Relaxed structures from a DFT study of interstitial C in GaP (F-43m)

They can include metastable forms and reference structures, such as a clean host or a free molecule. Learned potentials proposed many of the starting structures, and made any amorphous part.

A periodic cell (CGa64P64, charge -2), relaxed in r2SCAN:
129
Lattice="-10.904 0 10.904 0 10.904 10.904 -10.904 10.904 0" pbc="T T T"
Ga -2.652 0.045 2.643
Ga -5.392 2.89 2.561
P -4.054 4.149 4.039
P -12.229 12.312 4.046
P -6.815 6.824 4.075
P -9.538 9.554 4.071
Ga -5.1 0.317 5.187
Ga -8.111 2.664 5.446
Ga -2.656 2.811 5.405
Ga -5.446 5.456 5.433
Ga -0.027 5.453 5.435
Ga -13.622 8.209 5.432
Ga -8.179 8.185 5.441
Ga -10.897 10.932 5.426
P -6.804 4.093 6.799
P -9.536 6.819 6.804
P -4.095 6.817 6.814
P -12.248 9.563 6.797
P -6.818 9.551 6.809
P -9.537 12.283 6.806
P -14.851 12.388 6.798
P -12.251 15.021 6.811
Ga -5.464 2.695 8.138
Ga -2.748 5.435 8.181
Ga -8.168 5.453 8.169
Ga -0.065 8.146 8.208
Ga -10.889 8.202 8.164
Ga -5.457 8.184 8.179
Ga -13.624 10.914 8.163
Ga -8.179 10.916 8.18
Ga -2.731 10.906 8.18
Ga -10.913 13.632 8.178
Ga -8.22 16.338 8.206
P -15.083 9.554 9.422
P -17.751 12.195 9.441
P -9.555 4.091 9.5
P -12.276 6.846 9.505
P -6.822 6.831 9.549
P -4.098 9.547 9.55
P -12.259 12.258 9.548
P -6.814 12.278 9.543
P -15.017 14.974 9.538
P -9.535 9.559 9.551
P -9.554 14.959 9.57
P -12.316 17.691 9.569
Ga -8.167 2.707 10.826
Ga -13.61 2.774 10.84
Ga -13.679 8.234 10.814
Ga -10.893 5.484 10.865
Ga -5.452 5.459 10.908
Ga -8.167 8.211 10.933
Ga -2.75 8.173 10.924
Ga -16.371 10.919 10.851
Ga -10.875 10.937 10.941
Ga -5.446 10.927 10.918
Ga -13.633 13.627 10.9
Ga -8.193 13.6 10.944
Ga -10.921 16.339 10.916
Ga -8.22 19.065 10.9
P -12.26 4.13 12.23
P -14.999 6.856 12.212
P -17.731 9.546 12.234
P -12.295 9.553 12.225
P -20.44 12.282 12.226
P -4.045 12.324 12.209
P -17.743 15.001 12.245
P -6.825 15.085 12.173
P -12.247 20.454 12.23
P -9.556 6.844 12.263
P -6.796 9.571 12.301
P -15.015 12.267 12.25
P -12.272 14.975 12.282
P -15.014 17.728 12.299
P -9.556 17.705 12.281
P -9.481 12.214 12.354
Ga -10.878 2.768 13.583
Ga -13.622 5.51 13.585
Ga -8.163 5.514 13.641
Ga -16.365 8.194 13.602
Ga -10.931 8.217 13.637
Ga -19.084 10.916 13.599
Ga -13.633 10.916 13.615
Ga -16.371 13.644 13.61
Ga -10.883 13.61 13.632
Ga -8.185 16.346 13.635
Ga -13.632 16.358 13.632
Ga -10.914 19.089 13.622
Ga -5.459 8.227 13.684
Ga -8.053 10.849 13.855
P -6.677 12.502 14.822
P -14.86 20.499 14.894
P -12.279 6.83 14.975
P -14.998 9.546 14.98
P -17.728 12.275 14.982
P -12.27 12.261 14.996
P -20.44 15.025 14.975
P -15.008 14.996 14.987
P -9.52 14.966 15.012
P -12.265 17.725 14.994
P -9.553 9.468 15.056
P -17.744 17.789 15.054
Ga -16.357 10.914 16.347
Ga -13.631 13.639 16.345
Ga -19.083 13.655 16.345
Ga -10.896 16.348 16.336
Ga -16.365 16.387 16.337
Ga -13.634 8.183 16.354
Ga -10.892 10.896 16.356
Ga -19.107 19.041 16.597
P -7.045 10.438 16.67
P -12.281 9.543 17.723
P -9.482 12.204 17.725
P -14.998 12.276 17.717
P -17.729 15.016 17.716
P -12.283 15.019 17.705
P -15.063 17.817 17.686
P -20.555 17.634 17.774
C -18.111 20.113 17.981
Ga -16.636 19.2 18.918
Ga -10.893 13.598 19.013
Ga -13.667 16.433 19.017
Ga -19.07 21.539 19.038
Ga -16.364 13.651 19.073
P -12.266 12.29 20.415
P -14.993 15.046 20.4
P -17.76 17.747 20.412
P -20.533 20.41 20.487
Ga -16.375 16.429 21.729
Ga -10.924 10.915 21.789

A periodic cell (CGa64P64, charge -1, atomic moments summing to 0.5 μB), relaxed in r2SCAN:
129
Lattice="-10.904 0 10.904 0 10.904 10.904 -10.904 10.904 0" pbc="T T T"
Ga -5.449 5.453 0.005
Ga -0.021 2.717 2.721
Ga -2.731 5.455 2.723
Ga -5.463 8.181 2.739
Ga -8.185 10.899 2.724
Ga -8.254 5.511 2.757
Ga -5.724 3.102 3.004
P -12.328 12.234 4.007
P -6.84 6.836 4.113
P -9.557 9.545 4.091
P -4.091 4.212 4.189
Ga -2.751 2.697 5.413
Ga -2.724 8.162 5.443
Ga -10.95 10.912 5.424
Ga -10.902 16.34 5.444
Ga -10.948 5.463 5.483
Ga -5.485 5.51 5.526
Ga -8.2 8.198 5.473
Ga -5.452 10.9 5.457
Ga -8.185 13.621 5.457
Ga -8.306 2.757 5.578
P -9.561 6.822 6.834
P -4.084 6.823 6.839
P -12.284 9.538 6.811
P -6.819 9.545 6.83
P -9.542 12.244 6.814
P -15.008 12.267 6.806
P -12.265 14.953 6.785
P -6.851 4.11 6.858
Ga -5.461 2.727 8.176
Ga -8.211 5.462 8.219
Ga -10.918 8.19 8.192
Ga -5.465 8.155 8.173
Ga -13.641 10.906 8.171
Ga -8.152 10.913 8.222
Ga -10.899 13.616 8.174
Ga -5.449 13.621 8.198
Ga -13.622 16.317 8.153
Ga -8.169 16.341 8.176
P -4.022 9.446 9.461
P -15.001 9.539 9.539
P -17.724 12.261 9.538
P -12.268 12.257 9.54
P -14.993 14.984 9.54
P -9.508 14.953 9.54
P -12.232 17.654 9.507
P -9.571 4.082 9.571
P -12.283 6.81 9.555
P -6.827 6.814 9.557
P -9.537 9.538 9.558
P -6.733 12.231 9.599
Ga -10.963 5.418 10.935
Ga -13.638 8.182 10.91
Ga -8.159 8.189 10.941
Ga -16.358 10.903 10.903
Ga -10.898 10.907 10.913
Ga -5.197 10.865 10.87
Ga -19.088 13.621 10.909
Ga -13.628 13.623 10.902
Ga -8.136 13.6 10.929
Ga -10.878 16.316 10.896
Ga -16.356 16.351 10.905
Ga -13.592 19.011 10.864
Ga -8.171 19.067 10.902
Ga -2.826 13.387 11.005
C -3.76 11.9 11.931
P -6.755 9.577 12.232
P -12.195 20.356 12.2
P -12.347 4.016 12.267
P -15.003 6.824 12.276
P -9.556 6.794 12.264
P -17.722 9.536 12.266
P -12.265 9.539 12.273
P -20.454 12.252 12.261
P -14.995 12.264 12.269
P -9.531 12.266 12.28
P -17.723 14.988 12.27
P -12.265 14.984 12.267
P -6.914 15.115 12.273
P -14.989 17.713 12.262
P -9.568 17.73 12.261
P -5.013 12.064 13.165
Ga -2.702 10.872 13.379
Ga -8.184 5.45 13.635
Ga -10.89 8.178 13.632
Ga -5.449 8.197 13.623
Ga -13.628 10.904 13.631
Ga -8.112 10.943 13.63
Ga -16.36 13.625 13.633
Ga -10.902 13.63 13.636
Ga -13.632 16.351 13.628
Ga -10.904 19.064 13.639
P -14.964 20.483 14.932
P -12.258 6.807 14.983
P -14.991 9.538 14.997
P -9.509 9.547 14.967
P -17.724 12.258 14.996
P -12.264 12.262 14.998
P -20.448 14.973 14.985
P -14.997 14.989 14.996
P -9.587 15.014 15.027
P -17.711 17.718 14.984
P -12.286 17.72 15.002
P -6.971 12.356 15.149
Ga -8.17 8.178 16.347
Ga -10.885 10.889 16.34
Ga -5.456 10.943 16.295
Ga -13.668 19.098 16.335
Ga -13.637 13.622 16.36
Ga -16.362 16.355 16.361
P -12.239 9.511 17.687
P -14.988 12.252 17.726
P -17.713 14.973 17.721
P -12.298 14.987 17.747
P -20.428 17.696 17.702
P -14.992 17.701 17.731
P -17.697 20.452 17.689
P -9.614 12.255 17.791
Ga -13.593 10.869 19.048
Ga -10.956 13.62 19.132
Ga -13.664 16.323 19.138
Ga -21.791 19.054 19.063
Ga -16.36 19.081 19.068
Ga -19.069 21.795 19.065
P -17.709 17.711 20.437
P -20.417 20.416 20.418
P -12.279 12.226 20.453
P -14.993 14.92 20.523
Ga -21.78 21.775 21.77

A periodic cell (CGa64P64, charge +1, atomic moments summing to 0.5 μB), relaxed in r2SCAN:
129
Lattice="-10.904 0 10.904 0 10.904 10.904 -10.904 10.904 0" pbc="T T T"
Ga -5.417 5.381 0.035
Ga -2.726 0.003 2.726
Ga -8.162 5.483 2.704
Ga -2.725 5.451 2.727
Ga -10.902 8.214 2.703
Ga -5.447 2.703 2.756
P -4.092 4.092 4.093
P -6.81 6.847 4.073
P -9.54 9.564 4.075
P -12.27 12.265 4.086
Ga -2.755 2.702 5.448
Ga -8.167 2.886 5.375
Ga -10.921 5.525 5.435
Ga -5.432 5.501 5.433
Ga -8.174 8.207 5.439
Ga -8.179 13.622 5.446
Ga -10.937 16.286 5.419
Ga -13.653 8.215 5.454
Ga -10.904 10.913 5.452
Ga -5.596 -0.001 5.596
P -6.807 4.171 6.808
P -4.072 6.847 6.811
P -9.548 6.862 6.808
P -12.281 9.564 6.816
P -6.809 9.556 6.811
P -9.54 12.268 6.816
P -12.293 14.964 6.814
P -15.038 12.278 6.852
Ga -10.938 18.977 8.114
Ga -8.177 0.847 8.175
Ga -10.98 2.886 8.188
Ga -5.375 2.886 8.168
Ga -13.652 5.483 8.193
Ga -8.178 5.525 8.178
Ga -2.704 5.483 8.164
Ga -10.916 8.207 8.181
Ga -5.439 8.207 8.175
Ga -13.643 10.916 8.186
Ga -8.178 10.908 8.178
Ga -10.91 13.622 8.177
Ga -5.445 13.622 8.179
Ga -8.177 16.316 8.179
P -9.548 4.17 9.548
P -12.283 6.847 9.546
P -6.807 6.861 9.549
P -15.014 9.545 9.536
P -9.546 9.556 9.547
P -4.074 9.564 9.541
P -12.276 12.271 9.548
P -6.815 12.268 9.541
P -9.546 14.975 9.547
P -14.945 15.079 9.572
P -12.268 17.719 9.555
P -17.594 12.542 9.664
Ga -10.76 -0.001 10.76
Ga -13.599 2.702 10.909
Ga -10.923 5.501 10.924
Ga -5.435 5.525 10.921
Ga -13.644 8.195 10.916
Ga -8.181 8.207 10.917
Ga -2.702 8.215 10.903
Ga -16.361 10.908 10.899
Ga -10.91 10.911 10.91
Ga -5.451 10.913 10.905
Ga -13.627 13.644 10.906
Ga -8.177 13.622 10.911
Ga -10.901 16.349 10.901
Ga -8.113 18.977 10.939
Ga -8.187 2.885 10.98
P -17.724 9.545 12.245
P -20.408 12.278 12.221
P -12.198 20.496 12.199
P -12.262 4.092 12.264
P -14.992 6.809 12.268
P -9.544 6.846 12.283
P -12.274 9.553 12.275
P -6.815 9.564 12.282
P -14.999 12.283 12.261
P -9.547 12.271 12.277
P -4.085 12.265 12.271
P -12.272 15.006 12.272
P -6.813 14.964 12.294
P -17.688 15.079 12.314
P -9.554 17.719 12.268
P -14.973 17.779 12.287
Ga -10.907 2.702 13.6
Ga -16.343 8.195 13.616
Ga -10.915 8.195 13.644
Ga -19.074 10.916 13.617
Ga -13.63 10.923 13.63
Ga -8.185 10.916 13.643
Ga -16.354 13.644 13.633
Ga -10.905 13.644 13.627
Ga -13.63 16.379 13.63
Ga -8.192 5.483 13.652
Ga -5.453 8.215 13.654
P -9.571 15.08 14.945
P -12.266 6.809 14.994
P -9.534 9.545 15.016
P -14.985 9.553 14.986
P -17.712 12.271 14.984
P -12.26 12.283 14.999
P -6.851 12.278 15.039
P -20.446 14.964 14.967
P -14.988 15.006 14.988
P -17.705 17.719 14.992
P -12.287 17.779 14.973
P -15.061 20.496 15.062
Ga -13.615 8.195 16.345
Ga -19.146 18.977 16.322
Ga -16.35 10.911 16.35
Ga -10.899 10.907 16.36
Ga -13.633 13.644 16.355
Ga -16.358 16.348 16.359
P -9.666 12.542 17.593
P -12.244 9.545 17.726
P -14.983 12.271 17.713
P -17.712 14.975 17.714
P -12.314 15.08 17.689
P -20.475 17.617 17.688
P -14.992 17.719 17.706
P -17.896 20.208 17.898
Ga -13.616 10.916 19.075
Ga -16.32 18.977 19.147
C -19.081 20.755 19.082
P -20.266 20.208 20.267
P -12.221 12.278 20.409
P -14.965 14.963 20.447
P -17.686 17.617 20.477

A periodic cell (CGa27P27, charge -1, atomic moments summing to 0.5 μB), relaxed in r2SCAN:
55
Lattice="-8.178 0 8.178 0 8.178 8.178 -8.178 8.178 0" pbc="T T T"
Ga -0.019 0.034 0.022
Ga -2.747 5.49 2.75
Ga -5.49 8.239 2.841
Ga -8.184 10.923 2.77
P -6.841 6.712 4.03
P -4.085 4.072 4.088
P -9.525 9.511 4.118
Ga -10.884 5.504 5.444
Ga -8.264 7.968 5.405
Ga -5.465 0.04 5.463
Ga -8.206 2.758 5.465
Ga -5.454 5.439 5.457
Ga -2.813 8.228 5.487
Ga -10.885 10.91 5.464
P -6.365 8.811 6.297
P -6.836 4.102 6.84
P -4.011 6.701 6.84
P -12.275 9.573 6.836
C -6.766 10.399 6.841
P -9.528 12.295 6.796
P -9.598 6.808 6.876
Ga -8.08 11.001 8.107
Ga -5.465 2.757 8.211
Ga -8.211 5.449 8.212
Ga -13.608 5.561 8.235
Ga -5.415 7.981 8.2
Ga -10.904 8.238 8.222
Ga -2.761 10.93 8.185
Ga -10.86 13.576 8.19
P -4.14 9.521 9.496
P -9.486 9.625 9.496
P -6.789 12.319 9.539
P -9.546 14.992 9.546
P -9.574 4.088 9.584
P -6.86 6.814 9.58
P -12.27 6.922 9.619
P -15.008 9.566 9.578
P -12.254 12.272 9.568
Ga -5.446 5.492 10.887
Ga -8.208 8.231 10.9
Ga -2.741 8.208 10.885
Ga -10.927 10.851 10.944
Ga -5.466 10.917 10.882
Ga -8.184 13.59 10.87
P -15.041 12.398 12.225
P -9.597 6.91 12.272
P -6.831 9.575 12.274
P -9.558 12.282 12.26
P -12.274 15.031 12.271
P -12.388 9.658 12.408
Ga -8.228 5.542 13.616
Ga -13.72 11.266 13.76
P -9.567 9.569 15.012
P -15.005 15.038 15.008
P -12.204 12.425 15.054

A periodic cell (CGa64P64, charge -1, atomic moments summing to 0.5 μB), relaxed in r2SCAN:
129
Lattice="-10.904 0 10.904 0 10.904 10.904 -10.904 10.904 0" pbc="T T T"
Ga -8.177 8.176 0.013
Ga -2.728 5.453 2.731
Ga -10.89 8.173 2.734
Ga -10.903 13.625 2.731
Ga -5.467 8.199 2.812
Ga -8.164 10.879 2.756
P -6.829 6.691 4.02
P -4.075 4.051 4.077
P -9.508 9.49 4.128
P -12.248 12.236 4.087
Ga -5.439 5.412 5.442
Ga -8.265 7.923 5.411
Ga -13.613 13.603 5.445
Ga -13.622 8.173 5.452
Ga -2.797 8.197 5.47
Ga -10.877 10.883 5.464
P -6.397 8.792 6.361
P -6.816 4.067 6.82
P -4.008 6.685 6.829
P -12.261 9.533 6.82
C -6.776 10.421 6.82
P -14.989 12.255 6.816
P -9.564 12.308 6.801
P -12.236 14.959 6.8
P -9.619 6.724 6.854
Ga -8.086 11.022 8.093
Ga -8.193 5.409 8.197
Ga -13.617 5.465 8.189
Ga -5.415 7.932 8.229
Ga -16.351 8.175 8.184
Ga -10.891 8.187 8.191
Ga -0.007 8.176 8.18
Ga -13.624 10.898 8.184
Ga -2.748 10.887 8.168
Ga -16.353 13.617 8.186
Ga -10.9 13.626 8.177
Ga -13.575 16.278 8.182
Ga -8.177 16.355 8.18
P -14.988 9.535 9.549
P -4.135 9.493 9.493
P -9.457 9.573 9.46
P -12.252 12.254 9.541
P -9.542 14.993 9.544
P -12.267 17.702 9.538
P -9.553 4.049 9.563
P -6.845 6.734 9.609
P -12.257 6.827 9.556
P -17.716 12.25 9.552
P -6.8 12.316 9.569
P -14.978 14.962 9.554
Ga -10.905 5.445 10.909
Ga -16.345 5.486 10.936
Ga -13.623 8.18 10.925
Ga -8.187 8.186 10.891
Ga -2.744 8.174 10.879
Ga -16.35 10.896 10.922
Ga -10.859 10.876 10.863
Ga -5.463 10.884 10.875
Ga -19.084 13.601 10.924
Ga -13.621 13.6 10.917
Ga -8.175 13.631 10.905
Ga -2.728 13.626 10.906
Ga -16.349 16.314 10.928
Ga -10.904 16.355 10.906
Ga -10.907 21.798 10.912
P -4.085 12.235 12.249
P -6.798 14.963 12.242
P -12.269 4.083 12.273
P -9.546 6.824 12.261
P -14.997 6.852 12.312
P -17.712 9.529 12.286
P -6.817 9.534 12.262
P -12.25 9.557 12.258
P -20.446 12.238 12.291
P -14.977 12.247 12.283
P -9.538 12.255 12.256
P -17.724 14.984 12.271
P -12.263 14.982 12.266
P -14.992 17.71 12.262
P -9.536 17.702 12.27
P -12.269 20.419 12.261
Ga -8.182 5.46 13.621
Ga -10.916 8.178 13.626
Ga -5.451 8.174 13.623
Ga -8.179 10.899 13.626
Ga -16.34 13.65 13.6
Ga -10.91 13.604 13.624
Ga -5.443 13.603 13.614
Ga -8.176 16.282 13.583
Ga -13.624 16.354 13.624
Ga -13.621 21.794 13.622
Ga -13.654 10.847 13.672
P -17.753 12.367 14.929
P -12.302 6.848 14.999
P -9.543 9.535 14.991
P -12.271 12.254 14.985
P -6.813 12.256 14.992
P -20.47 15.03 14.983
P -14.984 14.999 14.989
P -9.55 14.966 14.983
P -17.717 17.717 14.99
P -12.263 17.709 14.992
P -14.988 20.435 14.991
P -15.093 9.626 15.106
Ga -10.928 5.481 16.348
Ga -19.114 13.668 16.34
Ga -13.586 13.661 16.348
Ga -8.179 8.175 16.354
Ga -10.913 10.897 16.355
Ga -8.182 13.619 16.357
Ga -10.931 16.313 16.352
Ga -16.354 16.355 16.357
Ga -16.353 21.8 16.355
Ga -16.426 11.216 16.451
P -12.278 9.532 17.718
P -9.544 12.252 17.722
P -17.718 14.996 17.721
P -12.263 14.988 17.735
P -20.447 17.72 17.722
P -14.987 17.717 17.721
P -17.716 20.437 17.721
P -14.912 12.384 17.761
Ga -10.915 13.605 19.091
Ga -16.337 13.674 19.12
Ga -19.081 21.8 19.086
P -20.445 20.437 20.45
P -12.283 12.242 20.453
P -14.979 15.035 20.477
P -17.718 17.721 20.452

A periodic cell (CGa27P27, charge -1, atomic moments summing to 0.5 μB), relaxed in r2SCAN:
55
Lattice="-8.178 0 8.178 0 8.178 8.178 -8.178 8.178 0" pbc="T T T"
Ga -8.215 5.519 2.718
Ga -8.18 10.911 2.74
Ga -5.52 3.043 2.867
P -4.013 4.222 4.149
P -6.803 6.831 4.104
P -9.547 9.548 4.106
Ga -8.097 2.863 5.408
Ga -2.734 2.737 5.458
Ga -10.856 5.41 5.468
Ga -5.411 5.541 5.52
Ga -8.17 8.196 5.467
Ga -5.445 10.919 5.481
Ga -8.19 13.61 5.478
P -6.787 4.151 6.839
P -9.536 6.823 6.826
P -12.305 9.51 6.756
P -6.804 9.545 6.847
P -4.073 6.909 6.895
P -9.549 12.249 6.856
Ga -5.452 2.727 8.148
Ga -8.186 0.039 8.165
Ga -8.173 5.434 8.167
Ga -13.615 5.457 8.171
Ga -2.727 5.474 8.196
Ga -10.922 8.201 8.164
Ga -2.712 10.846 8.208
Ga -8.158 10.903 8.216
Ga -5.461 8.238 8.296
P -9.532 4.085 9.538
P -6.827 6.731 9.502
P -12.265 6.827 9.545
P -14.987 9.559 9.541
P -12.249 12.236 9.531
P -6.846 12.363 9.516
P -9.572 15.064 9.539
P -9.514 9.504 9.565
P -4.156 9.66 9.655
Ga -10.875 5.476 10.9
Ga -8.254 7.98 10.87
Ga -13.628 8.197 10.911
Ga -2.785 8.218 10.92
Ga -10.88 10.895 10.91
Ga -13.613 13.611 10.9
P -6.389 8.842 11.799
P -9.595 6.787 12.324
P -12.263 9.556 12.281
C -6.766 10.459 12.348
P -14.986 12.266 12.281
P -9.538 12.293 12.253
P -12.175 14.883 12.283
Ga -13.582 16.147 13.644
Ga -10.89 8.229 13.672
P -9.468 9.614 14.947
P -12.232 12.252 15.018
P -15.018 14.961 15.042

A periodic cell (CGa64P64, charge -1, atomic moments summing to 0.5 μB), relaxed in r2SCAN:
129
Lattice="-10.904 0 10.904 0 10.904 10.904 -10.904 10.904 0" pbc="T T T"
Ga -8.183 5.463 2.73
Ga -8.18 10.902 2.73
Ga -10.914 13.613 2.734
Ga -5.434 2.784 2.764
P -4.07 4.138 4.125
P -6.815 6.826 4.095
P -9.544 9.54 4.091
P -12.28 12.249 4.096
Ga -8.173 2.736 5.457
Ga -10.907 5.459 5.451
Ga -5.44 5.495 5.484
Ga -8.177 8.185 5.46
Ga -2.725 8.187 5.471
Ga -10.906 10.902 5.457
Ga -5.455 10.903 5.463
Ga -13.629 13.63 5.455
Ga -8.183 13.611 5.467
Ga -10.907 16.355 5.457
P -6.798 4.071 6.793
P -9.54 6.811 6.813
P -12.275 9.531 6.806
P -6.813 9.538 6.831
P -14.992 12.246 6.798
P -9.542 12.246 6.835
P -12.272 14.996 6.821
P -4.098 6.862 6.863
Ga -8.181 5.39 8.129
Ga -13.63 5.462 8.171
Ga -2.731 5.463 8.181
Ga -10.897 8.186 8.181
Ga -0.014 8.185 8.175
Ga -13.629 10.899 8.172
Ga -8.167 10.889 8.204
Ga -2.75 10.867 8.212
Ga -16.349 13.612 8.165
Ga -10.906 13.629 8.177
Ga -5.472 8.213 8.264
P -9.553 4.071 9.533
P -6.834 6.702 9.47
P -12.265 6.817 9.538
P -14.992 9.536 9.538
P -12.255 12.247 9.537
P -17.718 12.261 9.538
P -6.856 12.374 9.481
P -14.983 14.968 9.529
P -9.572 15.038 9.521
P -12.308 17.762 9.547
P -9.516 9.505 9.574
P -4.185 9.642 9.644
Ga -8.184 2.718 10.902
Ga -13.59 2.761 10.898
Ga -10.933 5.421 10.901
Ga -16.352 5.455 10.901
Ga -8.27 7.939 10.857
Ga -19.086 8.185 10.902
Ga -13.63 8.175 10.905
Ga -2.801 8.21 10.918
Ga -16.355 10.9 10.902
Ga -10.886 10.895 10.913
Ga -0.008 10.904 10.907
Ga -13.62 13.614 10.897
Ga -8.213 13.683 10.887
Ga -16.349 16.328 10.894
Ga -10.932 16.392 10.891
Ga -5.523 11.219 11.001
P -6.407 8.816 11.81
P -9.566 12.318 12.248
P -12.265 4.09 12.28
P -9.619 6.739 12.303
P -14.995 6.82 12.271
P -17.719 9.541 12.268
P -12.266 9.539 12.266
C -6.779 10.447 12.288
P -20.448 12.26 12.271
P -14.992 12.261 12.266
P -4.012 12.392 12.313
P -17.723 14.978 12.268
P -12.243 14.972 12.252
P -6.817 15.009 12.27
P -14.915 17.601 12.276
P -9.547 17.729 12.265
P -12.282 20.444 12.264
Ga -13.618 5.472 13.639
Ga -16.353 8.186 13.636
Ga -10.898 8.194 13.641
Ga -13.626 10.904 13.631
Ga -2.745 10.899 13.619
Ga -8.098 11.034 13.555
Ga -16.356 13.623 13.633
Ga -10.905 13.633 13.623
Ga -19.098 16.323 13.644
Ga -13.581 16.292 13.633
Ga -10.912 19.089 13.627
Ga -16.317 18.854 13.672
P -9.465 9.579 14.914
P -15.043 20.415 14.941
P -12.261 6.833 15.009
P -14.99 9.546 15
P -17.721 12.261 14.998
P -12.258 12.264 14.99
P -6.801 12.329 15.021
P -20.459 14.964 15.012
P -14.987 14.973 15.003
P -9.545 14.999 14.994
P -12.269 17.717 14.989
P -17.751 17.654 15.051
Ga -8.188 8.194 16.343
Ga -10.865 10.887 16.316
Ga -5.468 10.897 16.329
Ga -13.654 19.094 16.326
Ga -13.627 13.612 16.364
Ga -16.356 16.331 16.376
P -12.255 9.562 17.71
P -14.986 12.258 17.724
P -9.538 12.264 17.709
P -17.726 14.992 17.718
P -12.269 14.993 17.718
P -20.454 17.737 17.711
P -14.994 17.724 17.709
P -17.719 20.443 17.714
Ga -8.179 10.903 19.076
Ga -10.913 13.614 19.076
Ga -16.347 13.654 19.05
Ga -19.087 16.373 19.069
Ga -16.359 19.081 19.078
P -12.267 12.263 20.442
P -14.985 15.002 20.437
P -17.721 17.723 20.446
P -20.449 20.449 20.442

A periodic cell (CGa27P27, atomic moments summing to 1.1 μB), relaxed in r2SCAN:
55
Lattice="-8.178 0 8.178 0 8.178 8.178 -8.178 8.178 0" pbc="T T T"
Ga -2.696 2.704 0.034
Ga -5.297 5.256 0.126
Ga -5.42 2.745 2.73
Ga -8.168 5.513 2.706
Ga -8.18 10.866 2.711
P -4.065 4.106 4.099
P -6.787 6.827 4.095
P -9.539 9.524 4.095
Ga -8.262 13.403 5.322
Ga -8.201 2.814 5.433
Ga -5.515 0.289 5.528
Ga -10.938 5.498 5.464
Ga -5.432 5.468 5.463
Ga -8.168 8.179 5.455
Ga -10.89 10.906 5.452
Ga -5.424 10.876 5.453
P -6.801 4.112 6.826
P -9.535 6.825 6.826
P -4.066 6.834 6.819
P -6.795 9.528 6.821
P -9.557 12.223 6.838
P -12.212 9.63 6.872
Ga -8.124 0.209 8.148
Ga -5.408 2.812 8.218
Ga -8.169 5.47 8.186
Ga -2.683 5.5 8.18
Ga -10.894 8.188 8.181
Ga -5.434 8.186 8.195
Ga -8.16 10.886 8.183
P -12.252 6.811 9.546
P -9.472 15.069 9.487
P -9.52 4.092 9.554
P -6.803 6.824 9.558
P -9.534 9.544 9.56
P -4.066 9.53 9.569
P -14.938 9.606 9.57
P -6.818 12.24 9.586
P -12.223 12.348 9.582
Ga -10.873 5.466 10.918
Ga -13.621 8.19 10.902
Ga -8.159 8.189 10.913
Ga -10.885 10.934 10.912
Ga -10.904 16.319 10.93
Ga -13.624 13.672 10.954
P -6.852 9.642 12.222
P -14.967 12.168 12.203
P -9.497 6.809 12.294
P -12.226 9.529 12.261
P -9.559 12.353 12.251
P -12.35 15.075 12.37
Ga -10.87 8.19 13.645
P -14.742 14.302 14.764
P -9.553 9.615 14.971
P -12.183 12.183 15.005
C -15.039 15.946 14.991

A periodic cell (CGa27P27, charge +2), relaxed in HSE06:
55
Lattice="-8.178 0 8.178 0 8.178 8.178 -8.178 8.178 0" pbc="T T T"
Ga -0.023 2.618 2.618
Ga -5.473 2.752 2.744
Ga -8.183 5.468 2.714
Ga -2.616 5.392 2.798
P -9.536 9.495 4.048
P -4.073 4.081 4.098
P -6.815 6.819 4.056
Ga -5.316 0.12 5.437
Ga -8.173 2.744 5.434
Ga -5.475 5.43 5.425
Ga -2.859 8.143 5.37
Ga -8.165 8.175 5.437
Ga -5.53 10.918 5.438
Ga -10.796 10.961 5.405
Ga -10.893 5.468 5.457
P -6.816 4.06 6.82
P -9.504 6.801 6.801
P -4.159 6.806 6.803
P -6.842 9.544 6.813
P -12.105 9.564 6.8
P -9.522 12.317 6.856
Ga -5.324 2.745 8.059
Ga -2.878 5.371 8.149
Ga -8.166 5.442 8.174
C -15.345 8.148 8.17
Ga -10.804 8.172 8.19
Ga -5.503 8.179 8.179
Ga -0.91 8.191 8.17
Ga -8.165 10.924 8.184
Ga -2.866 10.988 8.202
Ga -13.475 5.422 8.298
P -14.817 9.334 9.346
P -9.529 4.051 9.506
P -6.841 6.812 9.547
P -4.156 9.551 9.546
P -6.814 12.304 9.538
P -12.099 6.775 9.589
P -9.497 9.558 9.56
P -12.337 12.221 9.59
P -9.83 14.865 9.668
Ga -5.534 5.434 10.918
Ga -13.488 8.066 10.929
Ga -8.164 8.185 10.922
Ga -10.886 10.901 10.894
Ga -2.883 8.198 10.982
P -12.324 9.595 12.232
P -9.512 6.845 12.319
P -6.809 9.538 12.3
P -15.083 12.254 12.262
P -9.551 12.279 12.26
P -12.341 14.946 12.307
Ga -16.332 13.738 13.742
P -9.811 9.697 14.845
P -12.325 12.3 14.939
P -14.753 15.163 15.192

A periodic cell (CGa27P27, charge +1, net moment 1 μB), relaxed in HSE06:
55
Lattice="-8.178 0 8.178 0 8.178 8.178 -8.178 8.178 0" pbc="T T T"
Ga -5.436 2.812 2.653
Ga -5.447 8.124 2.716
Ga -8.223 10.752 2.683
P -4.083 4.105 4.082
P -6.825 6.79 4.086
P -9.591 9.471 4.122
Ga -2.655 2.814 5.436
Ga -2.713 8.125 5.447
Ga -8.188 13.477 5.373
Ga -5.456 0.8 5.452
Ga -8.256 2.813 5.474
Ga -5.453 5.457 5.454
Ga -8.195 8.127 5.462
Ga -5.452 10.795 5.457
P -6.825 4.107 6.825
P -9.565 6.761 6.816
P -4.082 6.791 6.826
P -6.832 9.47 6.833
P -12.137 9.757 6.949
P -9.513 12.278 6.859
Ga -8.205 5.423 8.207
Ga -10.909 8.125 8.175
Ga -5.461 8.126 8.195
Ga -2.68 10.753 8.226
Ga -8.178 10.851 8.177
Ga -5.37 13.479 8.194
Ga -10.887 13.65 8.2
Ga -5.472 2.815 8.253
P -9.542 4.012 9.546
P -12.27 6.763 9.52
P -14.961 9.47 9.496
P -9.542 9.499 9.545
P -6.86 12.279 9.514
P -9.544 15.041 9.543
P -6.812 6.76 9.568
P -4.119 9.471 9.591
P -12.228 12.278 9.574
Ga -10.88 5.425 10.883
Ga -8.176 8.123 10.909
Ga -10.909 10.853 10.909
Ga -13.714 13.478 10.899
Ga -8.2 13.653 10.886
Ga -11.033 16.278 11.033
P -6.954 9.759 12.135
P -15.029 12.077 12.235
P -9.571 12.279 12.227
P -9.517 6.762 12.274
P -12.253 9.47 12.255
P -12.452 14.7 12.458
C -13.632 15.251 13.633
Ga -10.892 13.478 13.716
P -14.81 14.699 14.811
P -9.494 9.467 14.967
P -12.23 12.08 15.035
Ga -16.23 16.277 16.233
